Relaxed structures: Mg5Se3Te2

In Mg5Se3Te2, a fraction x of the Se atoms was replaced by S. Every composition used one cell of 10 atoms with 3 of these sites, and the atoms and the lattice relaxed.

Mg5Se3Te2 (Imm2), relaxed in r2SCAN (our DFT code):
{"group": "Imm2", "cell": {"a": 4.351, "b": 21.885, "c": 6.104}, "sites": [["Mg", "2b", 0, 0.5, 0.0148], ["Mg", "4d", 0, 0.0924, 0.015], ["Mg", "4d", 0, 0.3077, 0.9749], ["Se", "2a", 0, 0, 0.7512], ["Se", "4d", 0, 0.4073, 0.7496], ["Te", "4d", 0, 0.1963, 0.7525]]}

Mg5Se3Te2 (Imm2), relaxed in MS0 (VASP):
{"group": "Imm2", "cell": {"a": 4.355, "b": 21.896, "c": 6.121}, "sites": [["Mg", "2b", 0, 0.5, 0.9851], ["Mg", "4d", 0, 0.0925, 0.9849], ["Mg", "4d", 0, 0.3078, 0.0252], ["Se", "2a", 0, 0, 0.2485], ["Se", "4d", 0, 0.4073, 0.2503], ["Te", "4d", 0, 0.1964, 0.2479]]}

Mg5Se3Te2 (Imm2), relaxed in PBEsol+D3(BJ) (SIESTA):
{"group": "Imm2", "cell": {"a": 4.331, "b": 21.779, "c": 6.052}, "sites": [["Mg", "2b", 0, 0.5, 0.0167], ["Mg", "4d", 0, 0.0926, 0.0152], ["Mg", "4d", 0, 0.3076, 0.974], ["Se", "2a", 0, 0, 0.7505], ["Se", "4d", 0, 0.4076, 0.7491], ["Te", "4d", 0, 0.1963, 0.7532]]}

Mg5Se2STe2 (Cm), relaxed in r2SCAN (our DFT code):
{"group": "Cm", "cell": {"a": 22.548, "b": 4.31, "c": 6.026, "beta": 105.48}, "sites": [["Mg", "2a", 0.0924, 0.5, 0.5825], ["Mg", "2a", 0.1923, 0, 0.2224], ["Mg", "2a", 0.3119, 0.5, 0.842], ["Mg", "2a", 0.4077, 0, 0.3746], ["Mg", "2a", 0.4958, 0.5, 0.9862], ["S", "2a", 0.4073, 0.5, 0.1579], ["Se", "2a", 0.091, 0, 0.3417], ["Se", "2a", 0.4977, 0, 0.7459], ["Te", "2a", 0.1982, 0.5, 0.9451], ["Te", "2a", 0.3057, 0, 0.5517]]}

Mg5Se2STe2 (Cm), relaxed in PBEsol (our DFT code):
{"group": "Cm", "cell": {"a": 22.494, "b": 4.298, "c": 6.0, "beta": 105.45}, "sites": [["Mg", "2a", 0.0924, 0.5, 0.5831], ["Mg", "2a", 0.1922, 0, 0.2231], ["Mg", "2a", 0.3122, 0.5, 0.8425], ["Mg", "2a", 0.4077, 0, 0.3737], ["Mg", "2a", 0.4956, 0.5, 0.9854], ["S", "2a", 0.4075, 0.5, 0.1588], ["Se", "2a", 0.0907, 0, 0.3416], ["Se", "2a", 0.4975, 0, 0.7459], ["Te", "2a", 0.1985, 0.5, 0.9449], ["Te", "2a", 0.3057, 0, 0.551]]}

Mg5Se2STe2 (Cm), relaxed in MS0 (VASP):
{"group": "Cm", "cell": {"a": 22.545, "b": 4.31, "c": 6.044, "beta": 105.53}, "sites": [["Mg", "2a", 0.0924, 0.5, 0.5825], ["Mg", "2a", 0.1922, 0, 0.2224], ["Mg", "2a", 0.3122, 0.5, 0.8424], ["Mg", "2a", 0.4076, 0, 0.374], ["Mg", "2a", 0.4957, 0.5, 0.9861], ["S", "2a", 0.4074, 0.5, 0.1577], ["Se", "2a", 0.0909, 0, 0.3416], ["Se", "2a", 0.4976, 0, 0.7454], ["Te", "2a", 0.1984, 0.5, 0.9458], ["Te", "2a", 0.3057, 0, 0.5521]]}

Mg5Se2STe2 (Cm), relaxed in PBEsol+D3(BJ) (SIESTA):
{"group": "Cm", "cell": {"a": 22.457, "b": 4.294, "c": 5.955, "beta": 105.36}, "sites": [["Mg", "2a", 0.0927, 0.5, 0.5836], ["Mg", "2a", 0.1922, 0, 0.2247], ["Mg", "2a", 0.3122, 0.5, 0.843], ["Mg", "2a", 0.4077, 0, 0.3728], ["Mg", "2a", 0.4953, 0.5, 0.9833], ["S", "2a", 0.4076, 0.5, 0.1598], ["Se", "2a", 0.0902, 0, 0.3411], ["Se", "2a", 0.4975, 0, 0.7461], ["Te", "2a", 0.1987, 0.5, 0.9449], ["Te", "2a", 0.3059, 0, 0.5508]]}

Mg5SeS2Te2 (Imm2), relaxed in PBEsol (our DFT code):
{"group": "Imm2", "cell": {"a": 4.259, "b": 21.501, "c": 5.926}, "sites": [["Mg", "2a", 0, 0, 0.0043], ["Mg", "4d", 0, 0.1877, 0.9651], ["Mg", "4d", 0, 0.4077, 0.0287], ["S", "4d", 0, 0.0907, 0.7478], ["Se", "2b", 0, 0.5, 0.7517], ["Te", "4d", 0, 0.3036, 0.7555]]}

Mg5SeS2Te2 (Imm2), relaxed in MS0 (VASP):
{"group": "Imm2", "cell": {"a": 4.267, "b": 21.523, "c": 5.974}, "sites": [["Mg", "2a", 0, 0, 0.9962], ["Mg", "4d", 0, 0.1877, 0.0346], ["Mg", "4d", 0, 0.4077, 0.9713], ["S", "4d", 0, 0.0909, 0.2513], ["Se", "2b", 0, 0.5, 0.2477], ["Te", "4d", 0, 0.3036, 0.2459]]}

Mg5SeS2Te2 (Imm2), relaxed in PBEsol+D3(BJ) (SIESTA):
{"group": "Imm2", "cell": {"a": 4.263, "b": 21.502, "c": 5.864}, "sites": [["Mg", "2a", 0, 0, 0.9936], ["Mg", "4d", 0, 0.1876, 0.0362], ["Mg", "4d", 0, 0.4076, 0.9707], ["S", "4d", 0, 0.0903, 0.2529], ["Se", "2b", 0, 0.5, 0.2485], ["Te", "4d", 0, 0.3036, 0.2442]]}

Mg5S3Te2 (Imm2), relaxed in PBEsol (our DFT code):
{"group": "Imm2", "cell": {"a": 4.218, "b": 21.466, "c": 5.806}, "sites": [["Mg", "2a", 0, 0, 0.0239], ["Mg", "4d", 0, 0.1877, 0.9567], ["Mg", "4d", 0, 0.412, 0.0236], ["S", "2b", 0, 0.5, 0.7526], ["S", "4d", 0, 0.0883, 0.7498], ["Te", "4d", 0, 0.3054, 0.7566]]}

Mg5S3Te2 (Imm2), relaxed in MS0 (VASP):
{"group": "Imm2", "cell": {"a": 4.223, "b": 21.447, "c": 5.868}, "sites": [["Mg", "2b", 0, 0.5, 0.0229], ["Mg", "4d", 0, 0.0881, 0.0236], ["Mg", "4d", 0, 0.3124, 0.9578], ["S", "2a", 0, 0, 0.7538], ["S", "4d", 0, 0.4115, 0.7504], ["Te", "4d", 0, 0.1946, 0.7548]]}

Mg5S3Te2 (Imm2), relaxed in PBEsol+D3(BJ) (SIESTA):
{"group": "Imm2", "cell": {"a": 4.229, "b": 21.521, "c": 5.716}, "sites": [["Mg", "2a", 0, 0, 0.973], ["Mg", "4d", 0, 0.1878, 0.0463], ["Mg", "4d", 0, 0.4121, 0.9751], ["S", "2b", 0, 0.5, 0.2482], ["S", "4d", 0, 0.0878, 0.2504], ["Te", "4d", 0, 0.3057, 0.2427]]}
